Relaxed structures from a DFT study of Fe on Sr's site in SrTiO3 (Pm-3m)

They can include metastable forms and reference structures, such as a clean host or a free molecule. Learned potentials proposed many of the starting structures, and made any amorphous part.

A periodic cell (FeO36Sr11Ti12, atomic moments summing to 3.9 μB), relaxed in r2SCAN:
60
Lattice="3.9067 7.8133 3.9067 3.9067 3.9067 -7.8133 -3.9067 7.8133 -3.9067" pbc="T T T"
O 0.023 9.68 -9.609
O 2.022 11.702 -9.621
Sr 0.006 11.69 -7.856
Fe 3.234 4.579 -7.804
O 2.091 9.644 -7.815
O 1.765 13.782 -7.84
O 3.939 5.767 -6.228
O 0.034 9.764 -6.021
O 1.963 11.717 -5.985
O 3.923 13.651 -6.045
Ti 1.943 9.777 -5.908
Ti 1.916 13.676 -5.889
Ti 1.905 5.893 -5.835
Ti -1.962 9.737 -5.825
O 3.933 9.806 -5.751
Ti 5.868 9.778 -5.803
O 0.035 5.811 -5.718
O 2.013 7.801 -5.715
O 0.007 13.66 -5.726
O 1.955 15.603 -5.709
O 5.964 11.7 -5.493
O 1.814 2.103 -3.895
O 2.134 5.691 -3.947
O -2.019 5.933 -3.91
Sr -0.003 7.795 -3.913
Sr 3.896 7.835 -3.895
O 5.934 9.483 -3.899
O -1.639 9.682 -3.911
O 1.843 9.882 -3.897
Sr 0.003 11.72 -3.919
Sr 3.833 11.714 -3.907
O 2.084 13.544 -3.908
O 5.672 13.851 -3.913
Sr 3.88 15.637 -3.923
O 5.97 11.695 -2.268
O 0.033 5.863 -2.08
O 1.983 7.805 -2.107
O 3.937 9.792 -2.069
O 0.018 13.599 -2.099
O 2.044 15.61 -2.117
Ti -2.003 5.92 -2.024
Ti -1.964 9.761 -2.021
Ti 1.944 9.763 -1.982
Ti 5.865 9.765 -1.991
Ti 1.941 5.852 -1.928
Ti 1.899 13.696 -1.946
O 1.946 3.903 -1.812
O 0.033 9.765 -1.767
O 1.981 11.699 -1.811
O 0.039 1.855 -1.614
Sr 0.007 3.978 -0.016
O 1.859 6.039 0.019
Sr -0.022 7.805 -0.028
Sr 3.937 7.788 0.021
O 2.153 9.572 0.043
Sr -0.001 11.73 -0.034
Sr 3.891 11.735 -0.01
O 1.935 3.885 1.807
O 2.03 11.689 1.802
Ti 1.906 9.82 1.901

A periodic cell (FeO36Sr11Ti12, charge +2, atomic moments summing to 3.8 μB), relaxed in r2SCAN:
60
Lattice="3.9067 7.8133 3.9067 3.9067 3.9067 -7.8133 -3.9067 7.8133 -3.9067" pbc="T T T"
O 1.41 11.729 -9.972
Ti 1.925 9.705 -9.771
Ti 2.047 13.773 -9.669
O -1.8 9.852 -7.864
O 2.507 5.684 -7.81
Sr -0.017 7.839 -7.822
Sr 3.924 7.908 -7.793
O 1.81 9.85 -7.847
O 2.132 13.636 -7.83
Sr 0.008 11.74 -7.723
Fe 3.914 4.66 -7.074
O 2.483 3.916 -6.085
O -1.791 7.778 -5.961
O -0.024 13.574 -5.965
O 3.907 17.242 -5.953
O 1.783 7.79 -5.949
O 3.876 9.659 -5.948
Ti -1.993 9.767 -5.932
O 2.037 11.717 -5.862
O 5.712 11.705 -5.908
O 1.812 15.612 -5.854
Ti 1.861 5.945 -5.772
Ti 1.964 9.807 -5.848
Ti 5.906 9.831 -5.809
Ti 2.018 13.671 -5.784
O 3.906 6.052 -5.654
O -0.073 9.862 -5.671
O 3.95 13.765 -5.67
O -1.809 5.764 -3.949
O 1.796 5.771 -3.937
Sr -0.06 7.809 -3.922
Sr 3.91 7.841 -3.852
O -2.496 9.559 -3.915
O 2.058 9.736 -3.937
O 5.738 9.661 -3.94
Sr 3.934 11.682 -3.942
Sr 0.036 11.77 -3.922
O 1.852 13.642 -3.93
O -0.068 9.571 -2.163
O 3.967 13.458 -2.155
O -1.826 11.693 -2.06
O 2.083 7.812 -1.986
Ti 5.967 9.71 -2.002
Ti 2.02 9.8 -1.978
O 1.804 11.677 -2.002
O -1.794 3.873 -1.876
O 1.792 3.878 -1.883
Ti 1.966 5.891 -1.9
O -0.074 6.081 -1.882
O 3.94 9.951 -1.883
O -0.003 13.733 -1.932
Ti 1.891 13.719 -1.908
O 2.005 5.883 -0.019
Sr 0.039 7.799 0.032
Sr 3.928 7.769 -0.033
O 1.783 9.769 -0.029
Sr 0.055 11.722 -0.022
Sr 3.883 11.718 0.022
O 3.9 9.665 1.584
Ti 2.05 9.718 1.89

A periodic cell (FeO36Sr11Ti12, charge -2), relaxed in r2SCAN:
60
Lattice="3.9067 7.8133 3.9067 3.9067 3.9067 -7.8133 -3.9067 7.8133 -3.9067" pbc="T T T"
O 1.951 7.799 -9.732
O 0 9.719 -9.682
O 1.971 15.643 -9.744
O 1.849 5.953 -7.764
Sr 3.894 7.811 -7.788
O 1.964 9.756 -7.795
Sr 0.001 11.723 -7.845
O 1.971 13.662 -7.808
Sr 3.894 15.635 -7.797
Ti 1.953 5.833 -5.895
O -0.005 5.864 -5.856
O 0 9.776 -5.911
Ti 1.934 9.755 -5.876
O 3.911 9.787 -5.87
O 3.908 13.64 -5.863
Ti 1.975 13.658 -5.889
O 1.974 15.611 -5.882
O 1.908 3.905 -5.772
O 3.91 5.919 -5.799
O 1.963 7.828 -5.805
Ti -1.983 9.728 -5.847
Ti 5.878 9.776 -5.824
O 1.947 11.722 -5.843
Ti 5.885 13.665 -5.814
O -1.912 7.811 -5.673
O 5.883 11.722 -5.717
Sr 3.9 7.808 -3.95
O -1.84 5.748 -3.852
O 1.898 5.86 -3.896
Sr -0.006 7.807 -3.888
O 5.776 9.697 -3.87
O 1.911 9.804 -3.905
O -1.808 9.873 -3.863
Sr -0.001 11.727 -3.928
Sr 3.921 11.713 -3.888
O 1.904 13.717 -3.886
Sr 3.901 15.632 -3.917
O 1.941 3.904 -1.971
Ti 1.919 5.821 -1.974
O 3.902 5.845 -2.017
Ti -1.986 5.882 -1.993
O 1.93 7.818 -1.998
Ti -1.987 9.744 -2.001
Ti 1.924 9.791 -1.954
O 3.892 9.775 -1.988
Ti 5.891 9.807 -1.999
O 1.942 11.725 -1.951
O 0.01 5.845 -1.867
O -1.88 7.809 -1.899
O 0.016 9.78 -1.87
Ti 1.94 13.7 -1.926
O 0.007 13.686 -1.778
O 0.002 1.963 -1.75
Sr 3.901 7.808 -0.383
O 2.038 5.899 0.016
Sr -0.001 7.806 -0.012
O 2.03 9.73 0.029
O 5.778 9.691 0.026
Sr 3.896 11.707 -0.01
Fe 3.941 7.825 2.291

A periodic cell (FeO36Sr11Ti12, charge -2, atomic moments summing to 3.8 μB), relaxed in r2SCAN:
60
Lattice="3.9067 7.8133 3.9067 3.9067 3.9067 -7.8133 -3.9067 7.8133 -3.9067" pbc="T T T"
O -0.028 10.061 -9.841
O 1.875 6.04 -7.845
O 1.897 9.586 -7.831
Sr -0.022 11.719 -7.756
O 1.905 13.857 -7.835
O 1.829 11.717 -6.02
O 3.876 5.564 -5.928
Ti 1.956 5.814 -5.901
Ti -1.987 9.722 -5.869
Ti 1.964 9.756 -5.87
O 3.889 9.891 -5.909
O 3.887 13.55 -5.906
Ti 1.969 13.697 -5.864
O -0.024 6.031 -5.845
O -0.001 9.622 -5.839
O 5.928 11.723 -5.785
O 2.116 7.79 -5.73
O 2.106 15.647 -5.729
Sr 3.904 11.727 -3.952
O 1.982 2.123 -3.929
O 1.971 5.713 -3.91
O -2.009 6.152 -3.938
Sr 0.06 7.812 -3.935
Sr 3.89 7.826 -3.888
O -2.022 9.47 -3.941
O 5.778 9.585 -3.938
O 1.974 9.907 -3.916
Sr 0.026 11.733 -3.932
O 1.966 13.512 -3.934
Sr 3.892 15.623 -3.898
Fe -3.155 7.819 -3.163
O 1.843 15.63 -2.245
O 1.798 7.81 -2.087
O 5.563 11.721 -2.065
O -0.025 2.138 -2.039
O -0.007 5.672 -1.998
Ti 1.945 5.85 -1.952
Ti -1.942 9.793 -1.951
Ti 5.869 9.822 -1.988
O -0.011 9.952 -2.012
O -0.025 13.493 -2.03
Ti 1.935 13.724 -1.954
Ti -1.943 5.838 -1.948
O 3.904 5.993 -1.948
O 3.882 9.605 -1.939
Ti 1.958 9.787 -1.946
O 2.091 3.88 -1.79
O 2.086 11.746 -1.799
O -1.709 7.811 -1.725
Sr -0.015 3.888 -0.017
O 1.93 5.995 -0.022
Sr 0.045 7.816 0.037
Sr 3.873 7.821 -0.019
O 1.914 9.636 -0.024
Sr -0.02 11.747 -0.026
Sr 3.923 11.718 -0.024
O 1.768 3.884 1.762
O 1.764 11.743 1.762
Ti 1.98 5.895 1.968
Ti 1.976 9.745 1.967

A periodic cell (FeO36Sr11Ti12, charge -1, atomic moments summing to 3 μB), relaxed in r2SCAN:
60
Lattice="3.9067 7.8133 3.9067 3.9067 3.9067 -7.8133 -3.9067 7.8133 -3.9067" pbc="T T T"
O 0.019 9.687 -9.608
O 2.013 11.707 -9.613
O 2.088 9.635 -7.813
Sr 0.024 11.684 -7.848
O 1.775 13.783 -7.829
O 3.935 5.816 -6.144
O 0.029 9.771 -6.016
O 1.97 11.716 -5.979
O 3.916 13.661 -6.044
Ti 1.93 5.871 -5.859
Ti 1.953 9.763 -5.897
Ti 1.946 13.678 -5.889
Ti -1.958 9.731 -5.836
Ti 5.89 9.777 -5.812
O 0.018 5.81 -5.707
O 1.984 7.806 -5.707
O 3.924 9.773 -5.748
O 0.01 13.654 -5.724
O 1.953 15.602 -5.712
O 5.909 11.694 -5.594
O 1.814 2.106 -3.9
Sr -0.007 3.912 -3.907
O 2.13 5.69 -3.929
O -2.029 5.946 -3.91
Sr 0.003 7.794 -3.905
Sr 3.911 7.835 -3.904
O 5.947 9.507 -3.902
O -1.666 9.671 -3.912
O 1.841 9.887 -3.898
Sr 0.006 11.714 -3.915
Sr 3.847 11.704 -3.912
Fe 7.108 12.425 -3.92
O 2.093 13.538 -3.905
O 5.637 13.886 -3.909
Sr 3.869 15.65 -3.921
O 5.928 11.691 -2.218
O 0.028 5.862 -2.083
O 1.985 7.799 -2.106
O 3.929 9.782 -2.077
O 0.018 13.611 -2.107
O 2.036 15.613 -2.116
Ti -1.991 5.905 -2.019
Ti -1.969 9.753 -2.02
Ti 1.947 9.757 -1.965
Ti 5.876 9.776 -1.993
Ti 1.955 5.842 -1.946
Ti 1.921 13.691 -1.946
O 1.949 3.901 -1.813
O 0.034 9.753 -1.762
O 1.977 11.7 -1.812
O 0.038 1.885 -1.672
Sr 0.022 3.976 -0.016
O 1.856 6.021 0.013
Sr -0.012 7.797 -0.019
Sr 3.95 7.783 0.007
O 2.152 9.587 0.025
Sr 0.006 11.725 -0.032
O 1.948 3.882 1.802
O 2.012 11.707 1.799
Ti 1.943 9.792 1.937

A periodic cell (FeO36Sr11Ti12, charge +1, atomic moments summing to 4.8 μB), relaxed in r2SCAN:
60
Lattice="3.9067 7.8133 3.9067 3.9067 3.9067 -7.8133 -3.9067 7.8133 -3.9067" pbc="T T T"
O 1.535 11.709 -9.918
Ti 1.936 9.764 -9.769
O -1.808 9.818 -7.858
O 2.37 5.731 -7.832
Sr -0.007 7.845 -7.826
O 1.813 9.812 -7.84
O 2.115 13.644 -7.84
Sr 0.004 11.726 -7.738
Fe 3.913 4.613 -7.116
O 2.345 3.896 -6.032
O -1.79 7.778 -5.962
O 3.881 9.651 -5.968
O -0.023 13.561 -5.982
O 3.907 17.286 -5.961
O 1.787 7.787 -5.93
Ti -1.983 9.756 -5.87
O 2.04 11.71 -5.875
O 5.706 11.7 -5.917
O 1.813 15.605 -5.867
Ti 1.846 5.924 -5.793
Ti 1.973 9.801 -5.842
Ti 5.902 9.828 -5.805
Ti 2.009 13.689 -5.798
O 3.899 5.994 -5.717
O -0.057 9.87 -5.69
O 3.93 13.768 -5.693
O -1.797 5.773 -3.951
Sr -0.009 3.896 -3.877
O 1.794 5.799 -3.943
Sr -0.052 7.816 -3.912
Sr 3.913 7.822 -3.875
O -2.37 9.614 -3.936
O 2.066 9.738 -3.935
O 5.724 9.664 -3.941
Sr 3.94 11.689 -3.932
Sr 0.032 11.76 -3.915
O 1.835 13.64 -3.934
O -0.045 9.588 -2.147
O 3.937 13.477 -2.149
O 2.084 7.81 -1.991
Ti 2.023 9.793 -1.954
Ti 5.959 9.762 -1.974
O -1.833 11.69 -2.045
O 1.804 11.687 -2.002
O -1.805 3.88 -1.92
O 1.794 3.891 -1.92
Ti 1.975 5.879 -1.907
O -0.055 6.057 -1.87
Ti -1.852 9.844 -1.882
O 3.928 9.933 -1.872
O -0.006 13.74 -1.912
Ti 1.895 13.711 -1.91
Sr 0.016 3.988 0.012
O 2.025 5.873 -0.026
Sr 0.038 7.812 0.03
Sr 3.933 7.786 -0.026
O 1.794 9.762 -0.034
Sr 0.057 11.725 -0.003
O 3.901 9.659 1.632
Ti 2.044 9.745 1.948

A periodic cell (FeO36Sr11Ti12, charge +1, atomic moments summing to 4.8 μB), relaxed in r2SCAN:
60
Lattice="3.9067 7.8133 3.9067 3.9067 3.9067 -7.8133 -3.9067 7.8133 -3.9067" pbc="T T T"
Ti 1.875 9.8 -9.818
Ti 1.879 13.618 -9.794
O 1.887 11.716 -9.703
Sr 3.858 7.748 -7.851
Sr -0.032 11.715 -7.855
O 2.258 5.655 -7.844
O -1.84 9.848 -7.837
O 1.872 9.764 -7.812
Sr 3.859 11.702 -7.837
O 2.111 13.688 -7.786
Sr 3.868 15.625 -7.817
O 2.294 3.864 -6.09
O 3.931 9.583 -5.989
O 0.015 13.553 -6.001
O 3.942 17.39 -5.953
Ti 1.921 5.854 -5.877
O -1.717 7.827 -5.91
O 1.839 7.754 -5.935
Ti 1.887 9.762 -5.919
O 2.086 11.711 -5.858
Ti 1.892 13.659 -5.889
Ti 5.789 13.718 -5.894
O 1.815 15.648 -5.858
Ti -2.036 9.716 -5.813
O 0.029 9.866 -5.793
O 3.965 6.061 -5.694
O 5.713 11.701 -5.744
O 3.906 13.799 -5.661
Fe 6.849 11.511 -4.114
O 1.857 5.75 -3.951
Sr -0.029 11.662 -3.967
O -1.717 5.82 -3.882
Sr -0.035 7.806 -3.912
Sr 3.871 7.825 -3.89
O 2.053 9.75 -3.914
O -2.003 9.787 -3.899
O 5.74 9.835 -3.913
Sr 3.722 11.727 -3.896
Sr 3.859 15.665 -3.917
O 1.732 13.672 -3.849
O 3.953 13.502 -2.104
Ti 1.905 5.822 -1.978
O 2.104 7.805 -1.986
O 0.02 9.618 -2.047
Ti 1.877 9.749 -1.985
O -1.818 3.869 -1.903
O 1.869 3.902 -1.904
Ti 5.798 9.743 -1.892
O -1.713 11.742 -1.943
O 1.746 11.756 -1.933
Ti 1.871 13.726 -1.911
O 0.048 5.956 -1.824
O 3.913 9.961 -1.845
O -0.01 14.108 -1.523
O 2.164 5.891 0.025
Sr 3.866 7.818 -0.002
O 1.826 9.716 0.027
Sr 3.861 11.707 0.037
O 3.931 9.644 1.797
Ti 1.868 5.756 1.868

A periodic cell (FeO36Sr11Ti12, charge +1, atomic moments summing to 4.8 μB), relaxed in r2SCAN:
60
Lattice="3.9067 7.8133 3.9067 3.9067 3.9067 -7.8133 -3.9067 7.8133 -3.9067" pbc="T T T"
Ti 1.89 13.61 -9.79
O 1.799 9.717 -7.877
O 2.067 6.033 -7.817
Sr 0.006 7.776 -7.764
O -1.766 9.879 -7.849
Sr -0.003 11.73 -7.832
O 2.033 13.744 -7.809
O 3.917 17.914 -6.272
O 0.057 5.958 -5.953
O 3.932 9.961 -5.972
O 5.685 15.63 -5.955
Ti 1.941 5.911 -5.912
O 5.741 7.833 -5.928
Ti 1.901 9.768 -5.888
O 1.824 11.726 -5.935
Ti 1.933 13.639 -5.865
O 3.937 5.759 -5.771
O 2.114 7.833 -5.808
Ti -2.008 9.739 -5.793
O 0.035 9.654 -5.781
O 3.966 13.457 -5.793
Ti 5.848 13.709 -5.849
O 2.216 15.626 -5.78
O 6.229 11.695 -5.46
O 1.909 5.751 -3.934
O -1.734 5.875 -3.938
Sr -0.029 7.819 -3.932
Sr 3.872 7.806 -3.921
O 5.784 9.679 -3.909
O -1.958 9.77 -3.908
O 2.051 9.828 -3.915
Sr -0.003 11.701 -3.91
Sr 3.781 11.722 -3.914
O 1.907 13.594 -3.911
Fe 6.976 11.25 -3.738
O 5.808 11.711 -2.247
O 0.053 2.163 -2.091
O 1.83 7.802 -2.084
O 1.913 15.645 -2.067
Ti 1.947 5.845 -2.005
Ti -1.949 5.897 -2.024
O 3.94 6.037 -2.013
Ti 1.896 9.749 -1.959
O 0.029 9.907 -1.998
O 2.13 3.943 -1.876
O 0.008 5.719 -1.873
O -1.742 7.822 -1.894
Ti 5.792 9.642 -1.851
O 2.116 11.69 -1.875
O 0.037 13.512 -1.872
Ti 1.908 13.684 -1.924
O 3.956 9.596 -1.838
Sr -0.008 3.896 -0.031
O 2.043 6.013 0.016
Sr -0.025 7.822 -0.042
O 1.919 9.577 0.034
Sr -0.017 11.691 -0.026
Sr 3.905 11.739 -0.029
Sr 3.879 7.782 0.094
Ti 1.897 5.79 1.875

A periodic cell (FeO36Sr11Ti12, atomic moments summing to 3.8 μB), relaxed in r2SCAN:
60
Lattice="3.9067 7.8133 3.9067 3.9067 3.9067 -7.8133 -3.9067 7.8133 -3.9067" pbc="T T T"
O 1.762 9.75 -7.876
O -1.751 9.865 -7.87
Sr -0.001 11.734 -7.861
O 2.042 6.054 -7.827
O 2.062 13.743 -7.829
O 3.92 17.855 -6.294
O 3.923 9.932 -6.05
O 5.715 15.662 -5.96
Ti 1.976 5.83 -5.95
Ti -1.988 9.747 -5.851
Ti 1.91 9.751 -5.923
O 1.849 11.747 -5.932
Ti 1.94 13.654 -5.896
O 2.079 7.867 -5.822
O 0.024 9.696 -5.754
O 3.947 13.524 -5.77
O 2.154 15.652 -5.813
O 3.928 5.831 -5.741
Fe 7.312 11.072 -4.062
Sr 0.014 7.826 -3.956
Sr 0.016 3.93 -3.946
O 1.855 5.825 -3.921
O -1.681 5.916 -3.934
Sr 3.88 7.803 -3.941
O 5.662 9.702 -3.926
O -2 9.783 -3.932
O 2.092 9.844 -3.917
Sr 0.013 11.711 -3.944
Sr 3.878 11.709 -3.94
O 1.843 13.618 -3.906
Sr 3.912 15.612 -3.915
O 0.043 2.16 -2.122
O 3.934 6.022 -2.066
O 0.024 9.9 -2.054
O 5.759 11.757 -2.067
O 3.932 13.79 -2.104
O 1.911 15.664 -2.071
Ti -1.963 5.876 -2.048
Ti 1.948 5.855 -2.016
O 1.853 7.832 -2.042
Ti -2.003 9.703 -2.022
Ti 1.932 9.765 -1.996
Ti 1.962 13.694 -1.95
O 2.105 3.952 -1.91
O -1.778 7.841 -1.903
Ti 5.819 9.729 -1.949
O 2.08 11.726 -1.889
O 0.016 5.765 -1.817
O 3.938 9.658 -1.815
O 0.028 13.605 -1.733
Sr -0.015 7.83 -0.064
Sr -0.01 3.887 -0.046
O 2.116 5.984 0.02
Sr 3.911 7.815 0.025
O 1.87 9.644 0.019
Sr -0.003 11.651 -0.026
O 1.874 3.936 1.863
Ti 1.891 5.796 1.886
Ti 1.966 9.766 1.941
O 2.249 7.836 2.234

A periodic cell (FeO36Sr11Ti12, atomic moments summing to 3.9 μB), relaxed in r2SCAN:
60
Lattice="3.9067 7.8133 3.9067 3.9067 3.9067 -7.8133 -3.9067 7.8133 -3.9067" pbc="T T T"
O 0.035 9.963 -9.907
Ti 1.893 9.855 -9.806
Ti 1.895 13.666 -9.757
O 1.852 7.834 -9.682
O 2.232 5.797 -7.761
Sr -0.014 7.841 -7.773
Sr 3.888 7.812 -7.812
O -1.777 9.803 -7.789
O 1.849 9.826 -7.791
Sr -0.021 11.743 -7.793
Sr 3.901 11.753 -7.805
O 2.128 13.699 -7.762
Sr 3.893 15.671 -7.806
O 0.066 5.999 -5.966
O 2.115 7.843 -5.877
O -1.979 7.853 -5.867
Ti 1.918 9.805 -5.877
Ti 5.833 9.755 -5.863
O 3.946 9.938 -5.94
Ti 5.847 13.736 -5.857
Ti 1.932 5.933 -5.811
O 5.774 7.863 -5.789
Ti -2.006 9.77 -5.781
O 1.869 11.754 -5.816
Ti 1.936 13.698 -5.849
O 2.151 15.664 -5.829
O 0.049 9.688 -5.717
O 3.973 13.56 -5.681
O 3.962 5.827 -5.628
Sr 0.011 3.948 -3.91
O -1.737 5.838 -3.878
O 1.858 5.897 -3.885
Sr -0.043 7.855 -3.881
Sr 3.897 7.857 -3.875
O 2.092 9.78 -3.873
O -1.986 9.87 -3.865
O 5.807 9.851 -3.868
Sr -0.009 11.743 -3.893
Sr 3.787 11.754 -3.876
O 1.879 13.703 -3.87
Fe 6.824 11.677 -3.813
O 0.064 2.168 -2.089
O 3.955 6.033 -2.028
Ti 1.916 9.794 -1.952
O 0.042 9.938 -2.011
O 5.834 11.751 -1.963
O 2.135 3.96 -1.929
Ti 1.917 5.877 -1.931
O 1.862 7.845 -1.926
O -1.737 7.856 -1.893
Ti 5.838 9.746 -1.859
O 2.127 11.737 -1.91
O 0.049 13.536 -1.854
Ti 1.894 13.726 -1.909
O 0.038 5.764 -1.798
O 3.957 9.671 -1.799
O 2.089 5.913 0.044
Sr 3.883 7.832 0.071
O 1.874 9.762 0.063
O 2.223 7.833 2.08

A periodic cell (FeO36Sr11Ti12, charge -1, atomic moments summing to 3 μB), relaxed in r2SCAN:
60
Lattice="3.9067 7.8133 3.9067 3.9067 3.9067 -7.8133 -3.9067 7.8133 -3.9067" pbc="T T T"
Ti 1.961 9.765 -9.758
O 1.726 11.74 -9.788
Sr 0.018 7.821 -7.785
O 2.003 9.775 -7.833
Sr 0.017 11.736 -7.826
O 1.879 13.715 -7.823
Ti 2.021 5.84 -5.884
O 3.889 6.077 -5.891
O -1.845 7.826 -5.89
O 1.797 7.838 -5.859
Ti -1.939 9.802 -5.887
Ti 2.002 9.786 -5.852
O -0.019 9.929 -5.923
O 2.103 11.737 -5.913
O 5.633 11.735 -5.866
Ti 1.996 13.705 -5.851
O 3.891 13.856 -5.94
O 2.036 3.924 -5.849
O 3.892 9.62 -5.826
O -0.016 13.519 -5.801
O 1.77 15.632 -5.824
O 3.878 17.385 -5.753
Fe -2.812 7.858 -3.991
Sr 0.023 3.924 -3.903
O 2.015 5.866 -3.915
Sr 0.197 7.827 -3.907
Sr 3.945 7.836 -3.897
O 5.856 9.695 -3.913
O -1.908 9.762 -3.913
O 1.891 9.82 -3.919
Sr 0.029 11.731 -3.901
Sr 3.954 11.734 -3.894
O 2.027 13.632 -3.919
O 5.71 13.752 -3.903
O -0.032 6.051 -2.051
O -0.021 13.807 -2.087
O -1.799 3.92 -1.985
O 2.102 7.833 -2.009
Ti 5.916 9.811 -1.98
O 3.889 9.934 -2.011
O -1.808 11.737 -2.004
Ti 1.978 13.669 -1.96
O 1.766 3.935 -1.939
Ti 1.98 5.87 -1.935
O -0.016 9.604 -1.907
Ti -1.938 9.806 -1.946
Ti 1.991 9.792 -1.913
O 1.779 11.72 -1.922
O 3.875 13.555 -1.853
Sr 0.017 3.922 0.012
O 1.86 5.914 -0.018
Sr 0.023 7.825 0.002
Sr 3.922 7.843 0.003
O 2.015 9.738 0.002
O 5.768 9.809 -0.012
Sr 0.014 11.75 0.006
O 1.79 13.71 -0.005
Ti 2.021 5.916 1.985
O 3.891 9.63 2.025
Ti 2.014 9.745 2.006

A periodic cell (FeO36Sr11Ti12, charge -1, atomic moments summing to 3 μB), relaxed in r2SCAN:
60
Lattice="3.9067 7.8133 3.9067 3.9067 3.9067 -7.8133 -3.9067 7.8133 -3.9067" pbc="T T T"
Ti 1.891 13.661 -9.802
O 2.227 5.859 -7.82
O -1.772 9.769 -7.81
O 1.823 9.797 -7.821
Sr -0.01 11.728 -7.828
Sr 3.89 11.734 -7.826
O 2.152 13.687 -7.8
O 3.928 9.786 -5.999
O 3.941 17.531 -5.991
Ti 1.939 5.885 -5.869
O -1.831 7.827 -5.899
O 1.959 7.84 -5.891
Ti 1.913 9.768 -5.901
O 1.984 11.739 -5.855
Ti 1.926 13.694 -5.892
O 1.962 15.636 -5.861
O 2.068 3.924 -5.829
Ti -2.008 9.745 -5.847
O 0.025 9.815 -5.728
O 3.95 13.696 -5.676
O 3.942 5.943 -5.638
O -1.716 5.838 -3.916
O 1.795 5.922 -3.903
Sr -0.046 7.843 -3.916
Sr 3.884 7.85 -3.908
O -2.036 9.847 -3.91
O 2.092 9.761 -3.905
O 5.751 9.809 -3.907
Sr -0.037 11.725 -3.915
Sr 3.693 11.74 -3.92
Fe 6.703 11.694 -3.892
O 1.812 13.68 -3.906
Sr 3.889 15.642 -3.922
O 3.964 13.637 -2.153
O 3.93 5.874 -2.123
O 0.024 9.775 -2.092
O 1.973 3.929 -1.982
Ti -2.003 5.908 -2.012
Ti 1.916 5.86 -1.976
Ti 1.912 9.777 -1.96
O 1.964 11.738 -1.961
O -1.898 3.926 -1.943
O -1.891 7.835 -1.915
O 2.009 7.837 -1.921
Ti 5.853 9.773 -1.929
O -1.912 11.738 -1.933
Ti 1.89 13.726 -1.931
O 0.029 5.893 -1.789
O 3.938 9.82 -1.82
O 0.029 13.688 -1.824
Sr -0.005 3.929 -0.022
O 2.128 5.859 -0.004
Sr 3.895 7.824 0.005
O 1.815 9.795 0.004
Sr -0.015 11.74 -0.032
Sr 3.9 11.738 -0.021
O 3.946 9.806 1.738
Ti 1.94 5.855 1.929
O 1.999 7.831 1.947
Ti 1.95 9.806 1.938

A periodic cell (FeO78Sr25Ti26, atomic moments summing to 3.8 μB), relaxed in r2SCAN:
130
Lattice="11.72 3.9067 0 0 11.72 -3.9067 3.9067 0 11.72" pbc="T T T"
O 5.87 11.72 -2.054
O 7.82 13.69 -2.052
O 1.987 7.802 -2.035
O 3.927 9.746 -2.017
Ti 1.909 9.804 -1.979
Ti 5.831 9.773 -1.952
Ti 9.746 9.828 -1.957
Ti 9.773 13.708 -2.018
O 5.884 7.802 -1.865
O 7.825 9.746 -1.882
O 2.028 11.705 -1.81
O 9.756 11.705 -1.758
O 11.735 13.606 -1.834
O 2.241 1.898 -0.002
O 5.74 2.049 -0.004
Sr 3.895 3.917 -0.005
Sr 7.745 3.907 -0.007
Fe 11.043 4.582 -0.006
O 5.997 5.784 -0.006
O 1.857 5.952 0.008
O 9.567 6.067 0.002
Sr 3.886 7.831 -0.008
Sr 7.764 7.867 -0.002
Sr 11.717 7.876 -0.012
O 2.04 9.65 0.014
O 9.847 9.603 0.004
O 5.802 9.847 0
Sr 3.918 11.706 0.002
Sr 7.794 11.742 -0.012
Sr 11.728 11.736 -0.001
O 9.674 13.851 -0.012
O 11.732 5.725 1.567
O 9.816 3.886 1.659
O 3.906 5.845 1.829
O 1.941 11.72 1.822
O 9.748 11.725 1.79
Ti 1.945 1.93 1.886
O 1.903 3.889 1.855
O 5.862 7.804 1.866
O 7.827 9.74 1.882
Ti 9.755 9.807 1.946
Ti 9.756 13.699 1.928
O 11.722 13.659 1.871
Ti 5.845 1.961 1.958
O 5.864 3.912 2.029
Ti 1.934 5.862 1.96
Ti 5.825 5.871 1.956
Ti 9.707 5.922 1.99
Ti 1.951 9.782 1.951
O 3.911 9.771 2.039
Ti 5.851 9.778 1.977
O 11.722 9.797 2.039
O 5.87 11.718 2.038
O 3.91 1.963 2.12
O 7.827 5.843 2.122
O 1.969 7.818 2.105
O 9.829 7.8 2.116
O 5.984 1.874 3.909
O 1.741 2.058 3.892
Sr 3.9 3.903 3.905
Sr 7.775 3.9 3.921
Sr 11.738 3.88 3.859
O 2.06 5.72 3.905
O 9.969 5.696 3.868
O 5.728 5.929 3.899
Sr 3.903 7.823 3.914
Sr 7.776 7.858 3.935
Sr 11.723 7.866 3.928
O 5.941 9.682 3.902
O 9.704 9.908 3.895
Sr 3.927 11.699 3.945
Sr 7.809 11.732 3.906
Sr 11.723 11.741 3.914
O 9.886 13.554 3.895
O 13.604 13.874 3.945
O 3.89 1.945 5.7
O 7.83 5.843 5.691
O 9.775 7.804 5.709
O 5.929 11.709 5.74
O 13.661 11.714 5.687
O 5.852 3.901 5.788
Ti 13.659 5.864 5.814
O 3.928 9.688 5.758
O 11.731 9.752 5.774
Ti 9.743 13.682 5.839
Ti 5.839 1.966 5.874
Ti 5.86 5.891 5.855
Ti 9.768 5.865 5.869
O 5.901 7.801 5.928
Ti 5.812 9.822 5.903
O 7.834 9.756 5.918
Ti 9.741 9.779 5.85
Ti 13.669 9.794 5.863
Ti 13.681 13.688 5.903
O 7.807 1.96 5.982
O 9.773 3.91 5.983
O 3.914 5.871 5.972
O 11.723 5.866 6.03
O 13.685 7.799 6.005
O 9.79 11.728 5.967
O 11.74 13.72 5.959
O 5.678 2.028 7.826
Sr 3.913 3.945 7.79
Sr 7.796 3.908 7.815
Sr 11.695 3.895 7.784
O 5.991 5.781 7.811
O 9.623 5.978 7.799
Sr 3.937 7.834 7.81
Sr 7.789 7.844 7.812
Sr 11.698 7.851 7.792
O 9.841 9.663 7.803
O 5.854 9.797 7.819
O 13.592 9.922 7.813
Sr 7.81 11.699 7.807
Sr 11.689 11.735 7.807
O 13.724 13.369 7.824
O 13.851 5.668 7.851
O 7.828 1.964 9.599
O 11.738 5.815 9.601
O 13.709 7.802 9.59
O 9.77 3.914 9.657
O 3.914 5.869 9.67
Ti 13.626 5.933 9.711
Ti 5.837 1.946 9.808
O 5.845 3.899 9.848
Ti 5.846 5.884 9.765
Ti 9.737 5.869 9.762
O 7.825 5.844 9.895
O 3.93 1.897 10.065
O 13.804 3.895 10.158
